Crystal record: TiCoAs (F-43m)

The starting structure is that of TiCoSb (F-43m), with Sb replaced by As.

PBEsol: plane-wave DFT (VASP), gave the structure
G0W0@PBE: many-body GW (ABINIT), at the PBEsol geometry
PET-OMat-S: machine-learned potential, relaxed for itself
PBE: plane-wave DFT (Quantum ESPRESSO), relaxed for itself

The G0W0@PBE gap is rough, as its k-mesh is coarse. The properties listed below are for a state with no moment on Co. A static permittivity above about 25 can be sensitive to the pseudopotential for Ti. Programs then differ by 10 to 40%, and two that agree can share an error.

Cubic, F-43m (No. 216), with a = 5.538 Å
Ti 4a (0, 0, 0)
Co 4d (1/4, 1/4, 3/4)
As 4b (0, 0, 1/2)

Property | Method and value
Band gap (eV) | PBEsol gives 1.35, G0W0@PBE gives 1.53, PBE gives 1.32
Formation energy (eV/atom) | PBEsol gives −0.909, PET-OMat-S gives −0.835, PBE gives −0.811
Volume per atom (Å³) | PBEsol gives 14.15, PET-OMat-S gives 14.70, PBE gives 14.72
Mean static permittivity | PBEsol gives 29.1
Bulk modulus (GPa) | PBEsol gives 181, PET-OMat-S gives 156, PBE gives 173
Harmonic-mean electron mass (m_e) | PBEsol gives 2.746, PBE gives 2.881
Mean electronic permittivity | PBEsol gives 18.97
Shear modulus (GPa) | PBEsol gives 97, PET-OMat-S gives 81, PBE gives 89

In PBEsol the gap is indirect; the valence edge is mainly Co d; the conduction edge is mainly Co d and Ti d. All-electron LDA in the program Elk disagrees on the harmonic-mean electron mass, giving 1.019 m_e.

At 0 K, PBEsol finds no imaginary vibration at the zone centre.

Computing times, on virtual CPUs of a shared server
Method | k-points | One run
PBEsol (VASP) | 8×8×8 | not given
PBE (Quantum ESPRESSO) | 8×8×8 | 79 s on 1 CPU
r2SCAN+rVV10 (VASP) | 8×8×8 | not given
G0W0@PBE (ABINIT) | 4×4×4 | not given
PET-OMat-S | n/a | under 1 s on 1 CPU
One run is the wall time to compute the 3-atom cell from scratch, at fixed geometry with those k-points, plus any analysis of its bands, orbitals and charges, which differs between methods.